Relaxed structures: TaIr

In TaIr, one Ir atom in 12 (site 1 of 2) was replaced by As or W. All runs used one cell of 24 atoms, in which the atoms and the lattice relaxed.

As substituting for Ir (site 1 of 2) in TaIr (Pmma), 1 in 12, relaxed in r2SCAN:
{"group": "Amm2", "cell": {"a": 13.813, "b": 5.709, "c": 9.659}, "sites": [["As", "2a", 0, 0, 0.0091], ["Ir", "2a", 0, 0, 0.5097], ["Ir", "2b", 0.5, 0, 0.484], ["Ir", "2b", 0.5, 0, 0.983], ["Ir", "4c", 0.1655, 0, 0.3337], ["Ir", "4c", 0.1678, 0, 0.8391], ["Ir", "4c", 0.3323, 0, 0.6681], ["Ir", "4c", 0.3344, 0, 0.1671], ["Ta", "4d", 0, 0.249, 0.7615], ["Ta", "4e", 0.5, 0.2499, 0.2286], ["Ta", "8f", 0.1693, 0.2456, 0.5869], ["Ta", "8f", 0.3347, 0.2491, 0.4176]]}

As substituting for Ir (site 1 of 2) in TaIr (Pmma), 1 in 12, relaxed in PBEsol:
{"group": "Amm2", "cell": {"a": 13.747, "b": 5.678, "c": 9.624}, "sites": [["As", "2a", 0, 0, 0.0089], ["Ir", "2a", 0, 0, 0.5095], ["Ir", "2b", 0.5, 0, 0.4856], ["Ir", "2b", 0.5, 0, 0.9845], ["Ir", "4c", 0.1654, 0, 0.3338], ["Ir", "4c", 0.1677, 0, 0.8382], ["Ir", "4c", 0.3321, 0, 0.6675], ["Ir", "4c", 0.3343, 0, 0.1668], ["Ta", "4d", 0, 0.2488, 0.7612], ["Ta", "4e", 0.5, 0.2499, 0.2312], ["Ta", "8f", 0.1696, 0.2458, 0.5863], ["Ta", "8f", 0.3348, 0.2492, 0.4172]]}

As substituting for Ir (site 1 of 2) in TaIr (Pmma), 1 in 12, relaxed in HSE06:
{"group": "Amm2", "cell": {"a": 13.765, "b": 5.701, "c": 9.643}, "sites": [["As", "2a", 0, 0, 0.0067], ["Ir", "2a", 0, 0, 0.5083], ["Ir", "2b", 0.5, 0, 0.4848], ["Ir", "2b", 0.5, 0, 0.9837], ["Ir", "4c", 0.1653, 0, 0.3329], ["Ir", "4c", 0.1671, 0, 0.8404], ["Ir", "4c", 0.3322, 0, 0.6691], ["Ir", "4c", 0.3347, 0, 0.1678], ["Ta", "4d", 0, 0.2499, 0.76], ["Ta", "4e", 0.5, 0.2498, 0.7273], ["Ta", "8f", 0.1693, 0.245, 0.5871], ["Ta", "8f", 0.3346, 0.249, 0.4183]]}

As substituting for Ir (site 1 of 2) in TaIr (Pmma), 1 in 12, relaxed in HISS:
{"group": "Amm2", "cell": {"a": 13.722, "b": 5.693, "c": 9.618}, "sites": [["As", "2a", 0, 0, 0.0054], ["Ir", "2a", 0, 0, 0.5078], ["Ir", "2b", 0.5, 0, 0.4845], ["Ir", "2b", 0.5, 0, 0.9836], ["Ir", "4c", 0.1653, 0, 0.3328], ["Ir", "4c", 0.1669, 0, 0.8413], ["Ir", "4c", 0.3326, 0, 0.6699], ["Ir", "4c", 0.3349, 0, 0.1682], ["Ta", "4d", 0, 0.2497, 0.2593], ["Ta", "4e", 0.5, 0.2498, 0.7252], ["Ta", "8f", 0.1689, 0.2447, 0.5875], ["Ta", "8f", 0.3344, 0.2489, 0.4188]]}

W substituting for Ir (site 1 of 2) in TaIr (Pmma), 1 in 12, relaxed in r2SCAN:
{"group": "Amm2", "cell": {"a": 13.74, "b": 5.833, "c": 9.587}, "sites": [["Ir", "2a", 0, 0, 0.5279], ["Ir", "2b", 0.5, 0, 0.4754], ["Ir", "2b", 0.5, 0, 0.9775], ["Ir", "4c", 0.1636, 0, 0.3285], ["Ir", "4c", 0.1672, 0, 0.8377], ["Ir", "4c", 0.3308, 0, 0.1564], ["Ir", "4c", 0.3321, 0, 0.6585], ["Ta", "4d", 0, 0.2421, 0.8003], ["Ta", "4e", 0.5, 0.25, 0.2201], ["Ta", "8f", 0.1686, 0.2445, 0.583], ["Ta", "8f", 0.3378, 0.2483, 0.4056], ["W", "2a", 0, 0, 0.0618]]}

W substituting for Ir (site 1 of 2) in TaIr (Pmma), 1 in 12, relaxed in PBEsol:
{"group": "Amm2", "cell": {"a": 13.697, "b": 5.782, "c": 9.562}, "sites": [["Ir", "2a", 0, 0, 0.5263], ["Ir", "2b", 0.5, 0, 0.4767], ["Ir", "2b", 0.5, 0, 0.9781], ["Ir", "4c", 0.1646, 0, 0.33], ["Ir", "4c", 0.1679, 0, 0.8372], ["Ir", "4c", 0.3314, 0, 0.1576], ["Ir", "4c", 0.3323, 0, 0.6588], ["Ta", "4d", 0, 0.2425, 0.7957], ["Ta", "4e", 0.5, 0.25, 0.2222], ["Ta", "8f", 0.1686, 0.2448, 0.583], ["Ta", "8f", 0.3373, 0.2486, 0.407], ["W", "2a", 0, 0, 0.0561]]}

W substituting for Ir (site 1 of 2) in TaIr (Pmma), 1 in 12, relaxed in HSE06:
{"group": "Amm2", "cell": {"a": 13.667, "b": 5.846, "c": 9.577}, "sites": [["Ir", "2a", 0, 0, 0.5263], ["Ir", "2b", 0.5, 0, 0.4765], ["Ir", "2b", 0.5, 0, 0.9794], ["Ir", "4c", 0.1624, 0, 0.3268], ["Ir", "4c", 0.1661, 0, 0.837], ["Ir", "4c", 0.3298, 0, 0.1564], ["Ir", "4c", 0.3316, 0, 0.6593], ["Ta", "4d", 0, 0.242, 0.8021], ["Ta", "4e", 0.5, 0.2497, 0.7198], ["Ta", "8f", 0.169, 0.2442, 0.5821], ["Ta", "8f", 0.339, 0.248, 0.4054], ["W", "2a", 0, 0, 0.065]]}

W substituting for Ir (site 1 of 2) in TaIr (Pmma), 1 in 12, relaxed in HISS:
{"group": "Amm2", "cell": {"a": 13.587, "b": 5.862, "c": 9.548}, "sites": [["Ir", "2a", 0, 0, 0.5274], ["Ir", "2b", 0.5, 0, 0.4766], ["Ir", "2b", 0.5, 0, 0.9798], ["Ir", "4c", 0.1609, 0, 0.3249], ["Ir", "4c", 0.1653, 0, 0.8366], ["Ir", "4c", 0.3296, 0, 0.1563], ["Ir", "4c", 0.3314, 0, 0.659], ["Ta", "4d", 0, 0.2416, 0.8045], ["Ta", "4e", 0.5, 0.2495, 0.7196], ["Ta", "8f", 0.1693, 0.2441, 0.5818], ["Ta", "8f", 0.3391, 0.2481, 0.4052], ["W", "2a", 0, 0, 0.0664]]}
